Relaxed structures: Ni2GaAs

Films of Ni2GaAs with (010) faces were cut to different thicknesses. Each has the bulk's composition, and bare surfaces. Indices refer to the conventional cell of the ordered crystal (Pmc21). The in-plane lattice was held at the bulk's, and all atoms relaxed.

Ni2GaAs (Pmc21), relaxed in PBE (VASP):
{"group": "Pmc2_1", "cell": {"a": 3.568, "b": 5.793, "c": 5.357}, "sites": [["As", "2a", 0, 0.3327, 0.1902], ["Ga", "2b", 0.5, 0.1505, 0.8078], ["Ni", "2a", 0, 0.0604, 0.5097], ["Ni", "2b", 0.5, 0.4437, 0.4924]]}

The (010) surface of Ni2GaAs (Pmc21), 5.8 Å film, relaxed in PBE (VASP):
8
Lattice="5.3568 0 0 0 3.5674 0 0 0 18.1517" pbc="T T F"
As 3.698 0 7.09
Ni 5.07 1.784 7.078
Ga 1.776 1.784 8.222
Ni 0.17 0 8.769
Ni 2.848 0 9.383
Ga 4.454 1.784 9.93
As 1.019 0 11.061
Ni 2.392 1.784 11.074

The (010) surface of Ni2GaAs (Pmc21), 11.6 Å film, relaxed in PBE (VASP):
16
Lattice="5.3568 0 0 0 3.5674 0 0 0 23.9545" pbc="T T F"
Ni 5.026 1.784 7.023
As 3.654 0 7.109
Ga 1.723 1.784 8.167
Ni 0.108 0 8.746
Ni 2.776 0 9.41
Ga 4.367 1.784 9.931
As 1.076 0 10.998
Ni 2.697 1.784 11.657
Ni 0.019 1.784 12.298
As 3.754 0 12.957
Ga 1.688 1.784 14.024
Ni 0.098 0 14.544
Ni 2.787 0 15.208
Ga 4.401 1.784 15.787
As 0.976 0 16.846
Ni 2.347 1.784 16.932

The (010) surface of Ni2GaAs (Pmc21), 17.4 Å film, relaxed in PBE (VASP):
24
Lattice="5.3568 0 0 0 3.5674 0 0 0 29.7572" pbc="T T F"
Ni 5.002 1.784 7.023
As 3.63 0 7.097
Ga 1.702 1.784 8.166
Ni 0.089 0 8.739
Ni 2.759 0 9.405
Ga 4.348 1.784 9.919
As 1.056 0 10.988
Ni 2.679 1.784 11.646
Ni 0 1.784 12.291
As 3.745 0 12.945
Ga 1.684 1.784 13.996
Ni 0.09 0 14.538
Ni 2.768 0 15.219
Ga 4.362 1.784 15.761
As 1.066 0 16.812
Ni 2.678 1.784 17.467
Ni 0.001 1.784 18.112
As 3.735 0 18.769
Ga 1.67 1.784 19.838
Ni 0.081 0 20.352
Ni 2.767 0 21.018
Ga 4.38 1.784 21.592
As 0.952 0 22.66
Ni 2.323 1.784 22.734
